Relaxed structures from a DFT study of Bi on B's site in BN (P63/mmc)

They can include metastable forms and reference structures, such as a clean host or a free molecule. Learned potentials proposed many of the starting structures, and made any amorphous part.

A periodic cell (B47BiN48, charge +2, atomic moments summing to 1.5 μB), relaxed in r2SCAN+rVV10:
96
Lattice="3.7508 -6.4965 6.5286 -7.5016 0 6.5286 -5.001 -8.662 0" pbc="T T T"
B -1.275 -0.77 1.166
N 0.003 -1.453 1.334
N -3.622 -8.025 1.366
B -3.733 -5.012 1.399
B -2.495 -2.888 1.426
N -2.501 -5.778 1.49
N -1.25 -3.61 1.52
B 0.001 -2.894 1.51
B -1.247 -5.052 1.582
Bi -5.122 -7.331 2.719
N -0.006 -7.216 4.839
B -0.004 -5.771 4.845
N 1.247 -5.047 4.804
B -3.754 -12.265 4.853
N -5.003 -11.54 4.929
N -2.503 -11.542 4.858
B -2.502 -10.101 4.948
N -8.747 -9.382 4.943
N -1.253 -9.381 4.9
B -1.252 -7.939 4.941
N -1.256 -5.051 4.916
B -1.252 -3.606 4.931
N -4.999 -2.89 4.93
B -4.997 -1.445 4.88
B -7.502 -10.104 5.011
B -8.746 -7.94 4.972
B -6.248 -3.611 4.957
B -3.751 -3.608 4.995
N -2.501 -2.884 4.957
B -5.001 -10.106 5.086
N -3.752 -9.374 5.111
N -7.493 -7.219 5.136
N -2.504 -7.218 5.109
B -7.503 -5.772 5.071
B -2.497 -5.77 5.066
N -6.245 -5.056 5.121
N -3.752 -5.054 5.128
N -6.25 -9.377 5.162
B -6.258 -7.943 5.349
B -3.739 -7.942 5.314
B -4.998 -5.762 5.32
N -4.996 -7.214 5.5
N -2.644 -14.503 7.625
B -3.824 -13.699 7.766
B -11.206 -9.45 7.842
N 1.227 -7.955 7.835
B -2.537 -11.484 7.931
N 0.003 -10.079 7.943
B -9.938 -7.224 7.937
B -0.018 -7.217 7.939
N -0.045 -5.772 7.917
N -3.764 -12.261 7.962
N -1.266 -12.127 7.969
N -9.969 -10.146 7.989
N -2.522 -10.059 8.031
B -1.255 -9.363 8.026
B -5.01 -11.543 8.132
B -8.73 -9.396 8.093
N -8.711 -7.949 8.058
N -1.256 -7.93 8.092
B -1.273 -5.046 8.124
B -4.989 -2.914 8.146
N -6.254 -12.269 8.175
B -7.5 -11.554 8.219
N -7.495 -10.11 8.219
N -5.001 -10.103 8.233
B -3.767 -9.36 8.203
B -7.481 -7.216 8.216
B -2.504 -7.211 8.223
N -7.504 -5.773 8.219
N -2.507 -5.773 8.248
N -6.254 -3.609 8.171
N -3.745 -3.618 8.242
B -6.247 -9.382 8.268
N -6.245 -7.94 8.307
N -3.752 -7.927 8.3
B -5.001 -7.21 8.33
N -5.007 -5.768 8.325
B -3.754 -5.055 8.291
B -6.254 -5.05 8.259
B -7.499 -14.435 11.347
N -8.749 -13.712 11.31
B -8.752 -12.271 11.346
N -6.249 -9.386 11.34
B -6.253 -7.942 11.329
B -3.748 -7.944 11.334
N -5 -7.22 11.319
B -4.998 -5.772 11.318
N -6.242 -13.715 11.402
B -6.246 -12.272 11.389
N -4.993 -11.553 11.439
N -7.498 -11.549 11.358
B -7.5 -10.105 11.366
B -4.997 -10.109 11.379
N -3.745 -9.39 11.38
N -2.495 -7.219 11.356

A periodic cell (B47BiN48), relaxed in r2SCAN+rVV10:
96
Lattice="3.7508 -6.4965 6.5286 -7.5016 0 6.5286 -5.001 -8.662 0" pbc="T T T"
Bi -4.967 -7.222 0.7
B -1.255 -5.058 1.692
N -1.25 -3.611 1.692
B 0 -2.882 1.67
N -2.502 -5.781 1.825
N -3.746 -3.574 1.845
B -2.501 -2.888 1.778
N -2.528 -1.466 1.817
N 0.005 -1.441 1.793
B -3.691 -9.433 1.905
B -2.429 -7.248 1.93
B -3.747 -5 1.938
B -1.294 -0.752 1.903
N -6.396 -8.013 1.997
N -5.011 -5.615 2.03
N -3.597 -8.032 2.061
B -3.753 -12.271 4.746
N -2.496 -11.556 4.706
N 1.256 -5.055 4.682
B -8.755 -7.94 4.849
B 0.003 -5.776 4.83
B -5.002 -1.441 4.838
N -4.995 -11.553 4.884
B -7.501 -10.105 4.94
B -4.999 -10.107 4.934
B -2.499 -10.109 4.853
N -8.756 -9.382 4.889
N -3.746 -9.391 4.942
N -1.249 -9.388 4.878
B -6.25 -7.939 4.949
B -1.249 -7.941 4.916
N -7.509 -7.218 4.932
N 0.004 -7.218 4.865
B -7.504 -5.775 4.919
N -6.255 -5.051 4.949
N -1.243 -5.054 4.916
B -6.253 -3.609 4.91
B -3.751 -3.609 4.948
B -1.248 -3.61 4.919
N -5.004 -2.882 4.917
N -2.499 -2.887 4.949
N -6.25 -9.386 4.96
B -3.753 -7.941 4.951
N -5.001 -7.22 4.989
N -2.496 -7.22 4.959
B -5.001 -5.78 4.952
B -2.498 -5.776 4.954
N -3.748 -5.052 4.961
B -5.001 -7.21 8.034
N -5.011 -5.77 8.001
N -2.514 -5.777 8.011
B -3.758 -5.058 7.992
N -3.742 -3.62 8.011
N -6.25 -12.273 8.082
B -7.495 -11.554 8.055
N -7.487 -10.114 8.107
N -4.999 -10.105 8.128
B -6.243 -9.385 8.1
N -6.236 -7.941 8.085
N -3.758 -7.926 8.073
B -2.507 -7.215 8.079
N -7.503 -5.775 8.13
B -1.277 -5.053 8.108
B -6.26 -5.049 8.059
N -6.253 -3.609 8.101
B -4.986 -2.911 8.115
B -4.998 -11.55 8.158
B -8.725 -9.399 8.236
B -3.765 -9.358 8.172
N -1.263 -7.934 8.18
B -7.472 -7.219 8.167
N -3.754 -12.269 8.291
N -9.961 -10.153 8.282
N -2.528 -10.055 8.329
B -1.258 -9.366 8.298
N -8.69 -7.953 8.318
B -0.018 -7.221 8.265
N -0.056 -5.778 8.271
B -3.816 -13.732 8.395
B -2.519 -11.485 8.427
N -3.751 -5.052 10.844
B -7.499 -14.438 11.038
B -8.753 -12.267 11.041
B -5.005 -5.776 11.028
N -6.259 -13.715 11.229
N -7.506 -11.552 11.21
N -5 -7.213 11.197
N -2.502 -7.213 11.212
B -6.251 -12.269 11.266
B -7.504 -10.106 11.342
B -6.252 -7.938 11.333
B -3.752 -7.943 11.253
N -5.007 -11.549 11.393
B -5.003 -10.105 11.388
N -6.253 -9.383 11.377
N -3.753 -9.379 11.387

A periodic cell (B47BiN48, charge -4), relaxed in r2SCAN+rVV10:
96
Lattice="3.7508 -6.4965 6.5286 -7.5016 0 6.5286 -5.001 -8.662 0" pbc="T T T"
N -3.666 -7.99 1.119
B -3.772 -5.019 1.123
B -1.286 -0.713 1.137
N -2.488 -5.768 1.233
N 0 -1.456 1.247
B -1.262 -5.068 1.489
N -1.239 -3.617 1.541
B 0.006 -2.872 1.496
N -3.735 -3.619 1.608
B -2.489 -2.893 1.616
N -2.483 -1.45 1.605
Bi -4.942 -7.178 2.871
B -3.741 -12.276 4.85
N -5.017 -11.546 4.853
N -2.517 -11.549 4.89
B -2.522 -10.123 4.936
N -1.25 -9.386 4.907
B -3.786 -7.913 4.851
N 0.012 -7.22 4.929
B 0.018 -5.763 4.905
N -1.254 -5.05 4.949
N 1.239 -5.046 4.89
B -1.249 -3.609 4.929
B -5.006 -1.441 4.909
B -7.498 -10.102 5.035
B -4.996 -10.11 5.025
N -8.752 -9.382 4.961
N -3.759 -9.402 5.044
B -8.762 -7.929 4.967
B -1.249 -7.937 4.991
B -7.506 -5.771 5.049
B -6.253 -3.615 4.988
N -4.999 -2.892 4.984
N -2.505 -2.888 4.997
N -7.525 -7.21 5.146
N -2.476 -7.212 5.129
B -2.49 -5.784 5.117
B -3.749 -3.619 5.071
N -6.261 -9.399 5.171
B -6.259 -7.936 5.216
N -6.266 -5.036 5.185
N -3.739 -5.043 5.24
B -5.008 -5.775 5.268
B -1.237 -12.261 5.398
B 2.503 -5.792 5.407
N -5.03 -7.206 5.455
N -1.232 -11.944 6.985
N 2.243 -5.943 7.004
B -3.754 -13.772 7.616
B -2.452 -11.513 7.609
N -3.733 -12.281 7.682
B -11.224 -9.375 7.815
B -9.996 -7.247 7.81
B -4.953 -11.579 8.015
N -9.981 -10.133 8.055
N -2.487 -10.124 8.136
B -8.742 -9.393 8.126
N -8.723 -7.95 8.064
N 0.021 -5.779 8.129
N -6.222 -12.285 8.165
B -7.479 -11.566 8.237
N -7.484 -10.121 8.211
N -4.977 -10.129 8.172
B -6.229 -9.404 8.229
B -3.726 -9.402 8.217
B -1.234 -9.401 8.192
B -7.488 -7.233 8.184
B 0.021 -7.225 8.192
N -7.499 -5.785 8.18
B -1.224 -5.068 8.228
N -6.244 -3.611 8.172
B -4.984 -2.898 8.191
N -6.235 -7.957 8.283
N -3.735 -7.955 8.328
N -1.233 -7.952 8.303
B -4.986 -7.227 8.316
B -2.485 -7.232 8.322
N -4.995 -5.78 8.332
N -2.482 -5.786 8.329
B -6.25 -5.056 8.259
B -3.738 -5.064 8.344
N -3.731 -3.623 8.274
B -4.995 -10.11 11.327
N -6.243 -9.388 11.292
N -6.245 -13.712 11.37
B -6.256 -12.266 11.359
N -4.984 -11.551 11.352
N -7.476 -11.543 11.382
B -7.501 -10.121 11.354
N -3.74 -9.397 11.351
B -6.229 -7.938 11.371
B -3.753 -7.941 11.366
N -4.988 -7.245 11.404
N -2.494 -7.228 11.371
B -7.537 -14.416 11.456
N -8.738 -13.724 11.569

A periodic cell (B47BiN48, charge -3, atomic moments summing to 0.7 μB), relaxed in r2SCAN+rVV10:
96
Lattice="3.7508 -6.4965 6.5286 -7.5016 0 6.5286 -5.001 -8.662 0" pbc="T T T"
B -3.768 -5.024 1.15
B -1.288 -0.722 1.139
N -3.664 -7.988 1.23
N -2.488 -5.773 1.264
N 0.001 -1.45 1.275
B -1.257 -5.067 1.497
N -1.235 -3.618 1.542
B 0.008 -2.872 1.502
N -3.734 -3.619 1.593
B -2.486 -2.896 1.609
N -2.485 -1.453 1.594
Bi -5.065 -7.146 2.781
N -5.016 -11.54 4.83
B -3.743 -12.274 4.859
N -2.516 -11.543 4.921
B -2.51 -10.123 4.931
N -1.25 -9.386 4.924
N 0.006 -7.218 4.916
B 0.016 -5.762 4.896
N -1.258 -5.05 4.922
N 1.237 -5.042 4.907
B -1.252 -3.606 4.902
B -5.007 -1.44 4.908
B -7.502 -10.103 5.012
B -5.008 -10.109 4.99
N -8.751 -9.383 4.953
N -3.761 -9.382 5.016
B -8.762 -7.932 4.964
B -1.241 -7.943 4.977
B -7.501 -5.774 5.03
B -6.251 -3.616 4.967
B -3.749 -3.613 5.049
N -4.999 -2.892 4.968
N -2.505 -2.886 4.974
N -6.259 -9.397 5.137
B -3.757 -7.932 5.095
N -7.514 -7.215 5.116
N -2.487 -7.214 5.117
B -2.494 -5.771 5.091
N -6.253 -5.046 5.136
B -6.258 -7.944 5.182
B -4.995 -5.77 5.236
N -3.738 -5.042 5.214
B -1.234 -12.266 5.42
N -5.014 -7.216 5.416
B 2.5 -5.792 5.417
N -2.751 -14.601 7.017
N -1.234 -11.98 7.025
B -3.775 -13.771 7.597
B -2.468 -11.503 7.596
N -3.741 -12.279 7.677
B -9.98 -7.244 7.848
B -11.222 -9.386 7.85
B -4.96 -11.575 8.017
N -9.976 -10.136 8.043
N -8.711 -7.95 8.05
N -2.49 -10.119 8.11
B -8.738 -9.394 8.112
N 0.015 -5.779 8.113
N -6.224 -12.283 8.165
B -7.479 -11.564 8.233
N -7.482 -10.12 8.203
N -4.977 -10.127 8.17
B -6.229 -9.402 8.227
B -3.728 -9.4 8.22
B -1.233 -9.4 8.175
B -7.477 -7.23 8.174
B 0.021 -7.226 8.177
N -7.494 -5.784 8.172
B -1.227 -5.065 8.227
N -6.242 -3.611 8.166
B -4.979 -2.902 8.178
N -6.228 -7.956 8.276
N -3.733 -7.954 8.332
N -1.231 -7.953 8.289
B -4.982 -7.224 8.329
B -2.481 -7.231 8.331
N -4.991 -5.779 8.329
N -2.48 -5.787 8.334
B -6.246 -5.055 8.253
B -3.734 -5.064 8.345
N -3.729 -3.624 8.267
B -4.993 -10.113 11.336
N -6.242 -9.39 11.297
N -6.245 -13.714 11.398
B -6.255 -12.268 11.386
N -4.983 -11.555 11.368
N -7.477 -11.543 11.424
B -7.495 -10.123 11.376
N -3.74 -9.397 11.354
B -6.23 -7.94 11.375
B -3.754 -7.941 11.379
N -4.992 -7.244 11.422
N -2.496 -7.226 11.388
B -7.538 -14.417 11.467
N -8.74 -13.724 11.591

A periodic cell (B47BiN48, charge -1, atomic moments summing to 0.7 μB), relaxed in r2SCAN+rVV10:
96
Lattice="3.7508 -6.4965 6.5286 -7.5016 0 6.5286 -5.001 -8.662 0" pbc="T T T"
B -1.293 -0.731 1.084
N -0.007 -1.436 1.32
B -3.763 -5.023 1.4
N -3.743 -3.579 1.497
B -2.494 -2.874 1.539
B -0.004 -2.873 1.52
N -2.502 -1.438 1.467
B -2.476 -7.237 1.618
N -2.514 -5.776 1.596
B -1.262 -5.055 1.64
N -1.249 -3.607 1.569
N -3.644 -8.03 1.655
Bi -5.286 -7.168 2.623
B -3.753 -12.276 4.839
N -5.008 -11.534 4.834
N -2.5 -11.543 4.842
B -2.498 -10.107 4.888
N -1.249 -9.381 4.856
B -1.241 -7.937 4.922
N 0.004 -7.216 4.874
B 0.009 -5.762 4.864
N -1.258 -5.047 4.872
N 1.236 -5.037 4.898
B -1.251 -3.604 4.875
N -4.998 -2.889 4.944
N -2.502 -2.882 4.937
B -5.005 -1.439 4.932
B -7.503 -10.102 5.01
B -5.003 -10.106 5.002
N -8.748 -9.381 4.981
N -3.751 -9.376 5.021
B -8.75 -7.937 5.014
B -2.495 -5.77 5.025
B -6.247 -3.615 4.955
B -3.75 -3.607 4.991
N -6.251 -9.386 5.143
N -2.496 -7.217 5.071
B -7.501 -5.774 5.077
N -6.244 -5.059 5.102
N -3.743 -5.048 5.112
B -3.736 -7.945 5.213
N -7.496 -7.219 5.17
B -4.988 -5.776 5.218
B -6.254 -7.95 5.303
N -4.992 -7.23 5.423
B 2.494 -5.783 5.378
N -2.709 -14.562 7.008
B -3.812 -13.75 7.525
N -3.757 -12.274 7.72
N -1.26 -12.139 7.661
B -2.503 -11.482 7.709
B -4.986 -11.559 8.01
N -9.971 -10.145 8.04
N -2.519 -10.058 7.952
B -11.22 -9.418 7.993
B -0.001 -7.215 8.041
N -0.012 -5.77 7.977
N -6.238 -12.275 8.129
N -4.988 -10.113 8.149
B -8.737 -9.397 8.139
B -3.753 -9.361 8.139
B -1.25 -9.367 8.052
N -8.717 -7.95 8.146
B -1.248 -5.055 8.148
B -4.985 -2.909 8.141
B -7.488 -11.557 8.193
N -7.486 -10.115 8.196
B -6.237 -9.393 8.229
N -1.248 -7.929 8.171
B -7.484 -7.221 8.237
N -7.504 -5.774 8.247
N -6.253 -3.603 8.168
N -3.735 -3.621 8.222
N -6.238 -7.947 8.287
N -3.749 -7.929 8.289
B -4.998 -7.208 8.325
B -2.495 -7.213 8.258
N -5.004 -5.768 8.319
N -2.495 -5.773 8.281
B -3.748 -5.058 8.298
B -6.256 -5.045 8.268
N -7.493 -11.55 11.332
B -7.497 -10.111 11.331
N -6.245 -9.392 11.312
N -6.24 -13.715 11.438
B -8.746 -12.291 11.419
B -6.248 -12.274 11.404
N -4.99 -11.556 11.44
B -4.994 -10.111 11.368
N -3.74 -9.397 11.373
B -6.233 -7.939 11.366
B -3.755 -7.941 11.401
N -4.993 -7.24 11.43
N -2.496 -7.218 11.445
B -7.514 -14.424 11.463
N -8.742 -13.711 11.504

A periodic cell (B47BiN48, charge +1, atomic moments summing to 0.7 μB), relaxed in r2SCAN+rVV10:
96
Lattice="3.7508 -6.4965 6.5286 -7.5016 0 6.5286 -5.001 -8.662 0" pbc="T T T"
B -1.239 -5.052 1.723
N -1.246 -3.609 1.714
B 0.005 -2.883 1.683
B -2.494 -2.892 1.796
N -2.526 -1.464 1.832
N 0.006 -1.436 1.8
B -3.699 -9.426 1.906
N -6.388 -7.997 1.924
B -2.417 -7.239 1.944
N -2.483 -5.779 1.887
N -3.747 -3.587 1.883
B -1.285 -0.751 1.896
N -3.607 -8.007 2.021
B -3.711 -5.012 2.017
N -5.01 -5.607 2.053
B -3.751 -12.272 4.742
N -2.494 -11.556 4.698
N 1.257 -5.056 4.677
B -2.498 -10.11 4.849
B -8.755 -7.941 4.841
B 0.004 -5.776 4.831
B -5.003 -1.44 4.836
N -4.994 -11.554 4.888
B -7.501 -10.107 4.943
B -4.997 -10.108 4.935
N -8.755 -9.382 4.887
N -3.745 -9.391 4.94
N -1.248 -9.388 4.877
B -1.249 -7.941 4.917
N -7.509 -7.219 4.924
N 0.004 -7.218 4.864
B -7.507 -5.776 4.916
N -6.257 -5.05 4.945
N -1.243 -5.054 4.926
B -6.257 -3.606 4.912
B -1.247 -3.611 4.927
N -5.004 -2.882 4.918
N -6.25 -9.386 4.958
B -6.25 -7.94 4.954
B -3.753 -7.942 4.961
N -5.002 -7.22 4.992
N -2.497 -7.22 4.961
B -5.003 -5.78 4.967
B -2.497 -5.776 4.962
N -3.75 -5.052 4.965
B -3.749 -3.607 4.956
N -2.498 -2.888 4.957
Bi -1.201 -13.698 7.131
B -7.5 -11.553 8.049
B -4.999 -7.213 8.023
N -5.011 -5.772 7.988
N -2.516 -5.782 8.005
B -3.759 -5.057 7.983
N -3.746 -3.617 8.008
N -6.256 -12.275 8.076
N -7.491 -10.113 8.104
N -5.004 -10.109 8.125
B -6.247 -9.384 8.094
N -6.236 -7.942 8.075
N -3.755 -7.935 8.065
B -2.508 -7.22 8.078
N -7.498 -5.774 8.135
B -1.283 -5.054 8.101
B -6.255 -5.047 8.057
N -6.252 -3.605 8.105
B -4.989 -2.904 8.119
B -5.011 -11.55 8.167
B -8.727 -9.397 8.237
B -3.77 -9.368 8.167
N -1.263 -7.945 8.191
B -7.467 -7.217 8.167
N -3.768 -12.273 8.328
N -9.967 -10.142 8.292
N -2.526 -10.072 8.342
B -1.26 -9.374 8.32
N -8.69 -7.95 8.324
B -0.02 -7.227 8.27
N -0.058 -5.782 8.264
B -3.827 -13.73 8.382
B -2.552 -11.498 8.481
N -3.752 -5.053 10.819
B -7.498 -14.44 11.012
B -8.753 -12.266 11.017
B -5.008 -5.777 11.008
N -6.26 -13.717 11.212
N -7.506 -11.553 11.194
B -3.753 -7.943 11.245
N -5.001 -7.213 11.188
N -2.503 -7.212 11.204
B -6.251 -12.269 11.25
B -7.504 -10.106 11.334
B -6.252 -7.939 11.328
N -5.008 -11.55 11.385
B -5.004 -10.104 11.383
N -6.253 -9.383 11.371
N -3.755 -9.378 11.383

A periodic cell (B47BiN48, charge +1, atomic moments summing to 0.8 μB), relaxed in r2SCAN+rVV10:
96
Lattice="3.7508 -6.4965 6.5286 -7.5016 0 6.5286 -5.001 -8.662 0" pbc="T T T"
Bi -4.723 -7.111 0.549
B -1.288 -0.764 1.649
B -0.009 -2.907 1.676
N -0.003 -1.458 1.71
B -1.254 -5.074 1.822
N -1.26 -3.633 1.752
B -2.504 -2.905 1.834
N -2.53 -1.481 1.756
B -3.735 -9.454 1.937
N -3.756 -3.604 1.981
B -2.43 -7.259 2.122
N -2.494 -5.797 2.06
N -5.016 -5.653 2.127
N -3.627 -8.038 2.164
B -3.727 -5.024 2.16
N -2.486 -11.565 4.715
N 1.261 -5.064 4.701
B -3.745 -12.282 4.766
B -8.74 -7.948 4.789
B -4.991 -1.447 4.836
N -4.986 -11.561 4.906
B -7.49 -10.112 4.939
B -2.488 -10.119 4.883
N -8.744 -9.389 4.864
N -1.238 -9.398 4.91
N -7.495 -7.226 4.892
N 0.014 -7.227 4.908
B -7.495 -5.784 4.899
B 0.012 -5.784 4.871
B -6.246 -3.613 4.936
N -4.995 -2.887 4.95
B -4.989 -10.116 4.955
N -6.239 -9.392 4.957
N -3.735 -9.401 4.986
B -3.742 -7.952 5.017
B -1.237 -7.951 4.971
B -6.241 -7.948 4.966
N -4.992 -7.228 5.037
N -2.486 -7.229 5.027
B -4.994 -5.787 5.013
B -2.485 -5.784 5.026
N -6.247 -5.058 4.973
N -3.739 -5.059 5.02
N -1.233 -5.062 4.979
B -3.741 -3.612 4.996
B -1.239 -3.618 4.96
N -2.489 -2.893 4.98
N -2.637 -14.529 7.96
N -5.024 -5.795 8.036
B -3.771 -5.079 8.027
N -3.762 -3.637 8.04
B -3.805 -13.754 8.136
N -6.265 -12.294 8.073
B -7.512 -11.574 8.07
B -5.017 -11.571 8.14
N -7.509 -10.132 8.136
N -5.016 -10.128 8.144
B -6.263 -9.406 8.128
N -6.257 -7.962 8.121
N -3.77 -7.957 8.106
B -5.016 -7.237 8.068
B -2.52 -7.243 8.116
N -2.525 -5.802 8.05
B -6.27 -5.074 8.105
B -1.283 -5.076 8.101
N -6.265 -3.632 8.134
B -5.007 -2.925 8.139
N -3.761 -12.294 8.218
B -3.779 -9.392 8.195
N -1.274 -7.969 8.217
B -7.489 -7.238 8.239
B -0.026 -7.247 8.221
N -7.516 -5.796 8.207
N -0.051 -5.805 8.183
N -9.991 -10.157 8.313
B -8.746 -9.419 8.293
N -2.535 -10.101 8.372
B -1.272 -9.395 8.376
N -8.713 -7.973 8.417
B -2.558 -11.534 8.466
N -3.751 -5.064 10.845
B -7.487 -14.452 10.99
B -8.749 -12.271 11.011
B -5.006 -5.79 11.042
N -6.245 -13.724 11.147
B -6.238 -12.276 11.194
N -7.497 -11.56 11.159
N -4.993 -7.225 11.202
N -2.493 -7.22 11.204
B -7.493 -10.115 11.331
B -3.745 -7.951 11.254
N -4.997 -11.559 11.35
B -4.994 -10.113 11.374
N -6.244 -9.393 11.374
N -3.745 -9.386 11.395
B -6.243 -7.948 11.351

A periodic cell (B47BiN48, charge +1, atomic moments summing to 0.7 μB), relaxed in r2SCAN+rVV10:
96
Lattice="3.7508 -6.4965 6.5286 -7.5016 0 6.5286 -5.001 -8.662 0" pbc="T T T"
N -3.645 -8.021 1.56
B -2.47 -7.224 1.645
N -2.517 -5.768 1.64
B -1.257 -5.044 1.632
B -3.711 -9.425 1.722
N -1.258 -3.599 1.698
B -0.008 -2.877 1.684
N -5.036 -5.627 1.806
B -3.747 -5.01 1.77
N -3.755 -3.576 1.797
B -2.503 -2.88 1.788
N -0.011 -1.428 1.806
N -2.522 -1.447 1.901
B -1.274 -0.755 2.058
N -6.397 -8.004 2.316
N 1.258 -5.061 4.584
B -3.751 -12.276 4.686
N -2.49 -11.56 4.671
B 0.003 -5.783 4.748
B -2.495 -10.111 4.825
N -1.245 -9.392 4.85
N 0.007 -7.223 4.797
N -4.989 -11.562 4.872
N -3.741 -9.395 4.932
B -8.749 -7.947 4.949
B -1.247 -7.946 4.868
N -2.494 -7.226 4.921
B -2.495 -5.783 4.924
N -1.24 -5.062 4.867
B -6.248 -3.612 4.934
B -1.243 -3.619 4.909
N -4.997 -2.889 4.942
B -4.994 -1.448 4.887
B -7.494 -10.115 5.014
B -4.993 -10.116 4.96
N -8.749 -9.389 4.973
N -6.243 -9.396 5.043
B -6.244 -7.947 5.039
B -3.748 -7.947 4.97
N -7.504 -7.223 5.039
N -4.995 -7.226 5.039
B -7.5 -5.78 4.995
B -4.996 -5.785 4.995
N -6.249 -5.056 4.983
N -3.745 -5.059 4.958
B -3.745 -3.616 4.966
N -2.492 -2.896 4.98
Bi -1.554 -13.773 7.067
N -5.013 -5.758 8.036
B -3.758 -5.045 8.03
B -7.504 -11.541 8.106
N -7.496 -10.101 8.138
B -6.252 -9.37 8.143
N -6.249 -7.928 8.118
N -3.761 -7.913 8.112
B -7.492 -7.208 8.146
B -5.01 -7.199 8.07
B -2.508 -7.201 8.121
N -7.511 -5.763 8.109
N -2.507 -5.764 8.055
B -6.264 -5.039 8.069
N -6.264 -3.597 8.107
N -3.749 -3.608 8.058
B -4.996 -2.901 8.131
N -6.255 -12.259 8.166
N -9.976 -10.135 8.236
N -5.007 -10.093 8.199
B -8.738 -9.383 8.19
B -3.776 -9.342 8.227
N -8.727 -7.937 8.219
N -1.258 -7.918 8.226
B -1.273 -5.036 8.185
B -5.015 -11.532 8.265
B -1.259 -9.352 8.305
B -2.542 -11.463 8.445
N -2.53 -10.043 8.362
B -0.017 -7.205 8.358
N -0.043 -5.76 8.391
N -3.767 -12.257 8.453
B -3.827 -13.7 8.633
N -8.731 -13.718 10.879
B -8.738 -12.261 11.04
B -5.005 -5.789 10.955
B -7.475 -14.447 11.088
N -4.995 -7.22 11.14
N -7.497 -11.555 11.238
B -3.744 -7.949 11.242
N -2.493 -7.218 11.243
N -6.249 -13.72 11.308
B -6.243 -12.274 11.326
B -7.498 -10.106 11.34
B -6.25 -7.945 11.28
B -4.998 -10.108 11.409
N -6.247 -9.385 11.372
N -3.748 -9.381 11.399
N -5.002 -11.553 11.454

A periodic cell (B47BiN48), relaxed in r2SCAN+rVV10:
96
Lattice="3.7508 -6.4965 6.5286 -7.5016 0 6.5286 -5.001 -8.662 0" pbc="T T T"
N -6.384 -8.036 1.532
B 0.014 -2.915 1.615
N 0.021 -1.472 1.617
B -1.262 -0.768 1.637
N -1.24 -3.635 1.71
N -2.505 -1.481 1.739
B -3.693 -9.453 1.778
B -1.238 -5.079 1.765
B -2.485 -2.904 1.804
N -3.728 -3.597 1.948
N -3.595 -8.06 1.982
B -2.414 -7.282 1.981
N -2.481 -5.805 1.959
B -3.733 -5.018 2.115
N -5.007 -5.644 2.25
B -3.765 -12.267 4.718
N -2.509 -11.549 4.656
N 1.244 -5.051 4.682
B -2.511 -10.103 4.816
B -8.767 -7.933 4.813
B -0.007 -5.77 4.845
N -5.005 -11.545 4.861
B -7.511 -10.098 4.927
B -5.01 -10.099 4.905
N -8.766 -9.374 4.876
N -6.262 -9.377 4.929
N -3.756 -9.386 4.923
N -1.261 -9.381 4.857
B -6.259 -7.932 4.948
B -1.26 -7.935 4.919
N -7.518 -7.215 4.905
N -0.006 -7.213 4.877
B -7.518 -5.771 4.917
N -1.251 -5.046 4.946
B -6.263 -3.604 4.947
B -1.256 -3.602 4.928
B -5.013 -1.436 4.851
B -3.764 -7.937 4.965
N -5.011 -7.214 5.011
N -2.509 -7.215 4.98
B -5.014 -5.772 4.989
B -2.505 -5.77 4.992
N -6.272 -5.047 4.99
N -3.757 -5.047 5.012
B -3.76 -3.602 4.989
N -5.014 -2.876 4.955
N -2.508 -2.88 4.964
Bi -1.061 -13.494 7.175
N -4.997 -5.799 8.023
N -2.499 -5.799 8.04
B -3.745 -5.083 8.012
N -3.726 -3.644 8.019
N -6.23 -12.295 8.08
B -7.477 -11.579 8.052
N -7.471 -10.139 8.102
N -4.981 -10.127 8.143
B -6.226 -9.411 8.11
N -6.221 -7.968 8.104
N -3.738 -7.95 8.09
B -4.984 -7.238 8.053
B -2.488 -7.238 8.103
B -6.247 -5.078 8.078
B -1.257 -5.076 8.117
N -6.236 -3.639 8.089
B -4.973 -2.935 8.09
B -3.788 -13.745 8.204
B -4.976 -11.571 8.154
N -9.953 -10.173 8.22
B -8.713 -9.427 8.226
B -3.746 -9.383 8.196
N -1.245 -7.96 8.202
B -7.457 -7.248 8.205
B 0.001 -7.241 8.233
N -7.491 -5.804 8.17
N -0.032 -5.798 8.237
N -3.726 -12.281 8.261
N -2.508 -10.077 8.379
B -1.239 -9.386 8.365
N -8.675 -7.983 8.351
B -2.499 -11.506 8.514
N -3.766 -5.053 10.842
B -7.511 -14.442 11.025
B -8.768 -12.26 10.991
B -5.019 -5.775 11.037
N -7.516 -11.545 11.14
N -6.272 -13.71 11.186
B -6.26 -12.262 11.21
N -5.012 -7.21 11.209
N -2.515 -7.212 11.226
B -7.518 -10.101 11.3
B -6.263 -7.935 11.34
B -3.767 -7.94 11.268
N -5.02 -11.543 11.374
B -5.015 -10.098 11.381
N -6.267 -9.38 11.363
N -3.763 -9.376 11.407
